Relaxed structures: RbBr

Hydrostatic pressure was applied to RbBr. The atoms and the lattice relaxed at each pressure.

RbBr (Fm-3m), relaxed in PBEsol (VASP):
{"group": "Fm-3m", "cell": {"a": 6.847}, "sites": [["Br", "4b", 0, 0, 0.5], ["Rb", "4a", 0, 0, 0]]}

RbBr (Fm-3m), relaxed in rSCAN (GPAW):
{"group": "Fm-3m", "cell": {"a": 6.919}, "sites": [["Br", "4b", 0, 0, 0.5], ["Rb", "4a", 0, 0, 0]]}

RbBr (Fm-3m), at 1.5 GPa, relaxed in PBEsol (VASP):
{"group": "Fm-3m", "cell": {"a": 6.654}, "sites": [["Br", "4b", 0, 0, 0.5], ["Rb", "4a", 0, 0, 0]]}

RbBr (Fm-3m), at 1.5 GPa, relaxed in PBE (Quantum ESPRESSO):
{"group": "Fm-3m", "cell": {"a": 6.787}, "sites": [["Br", "4b", 0, 0, 0.5], ["Rb", "4a", 0, 0, 0]]}

RbBr (Fm-3m), at 1.5 GPa, relaxed in rSCAN (GPAW):
{"group": "Fm-3m", "cell": {"a": 6.721}, "sites": [["Br", "4b", 0, 0, 0.5], ["Rb", "4a", 0, 0, 0]]}

RbBr (Fm-3m), at 3 GPa, relaxed in PBEsol (VASP):
{"group": "Fm-3m", "cell": {"a": 6.52}, "sites": [["Br", "4b", 0, 0, 0.5], ["Rb", "4a", 0, 0, 0]]}

RbBr (Fm-3m), at 3 GPa, relaxed in PBE (Quantum ESPRESSO):
{"group": "Fm-3m", "cell": {"a": 6.636}, "sites": [["Br", "4b", 0, 0, 0.5], ["Rb", "4a", 0, 0, 0]]}

RbBr (Fm-3m), at 3 GPa, relaxed in rSCAN (GPAW):
{"group": "Fm-3m", "cell": {"a": 6.585}, "sites": [["Br", "4b", 0, 0, 0.5], ["Rb", "4a", 0, 0, 0]]}

RbBr (Fm-3m), at 4.5 GPa, relaxed in PBEsol (VASP):
{"group": "Fm-3m", "cell": {"a": 6.417}, "sites": [["Br", "4b", 0, 0, 0.5], ["Rb", "4a", 0, 0, 0]]}

RbBr (Fm-3m), at 4.5 GPa, relaxed in PBE (Quantum ESPRESSO):
{"group": "Fm-3m", "cell": {"a": 6.521}, "sites": [["Br", "4b", 0, 0, 0.5], ["Rb", "4a", 0, 0, 0]]}

RbBr (Fm-3m), at 4.5 GPa, relaxed in rSCAN (GPAW):
{"group": "Fm-3m", "cell": {"a": 6.481}, "sites": [["Br", "4b", 0, 0, 0.5], ["Rb", "4a", 0, 0, 0]]}
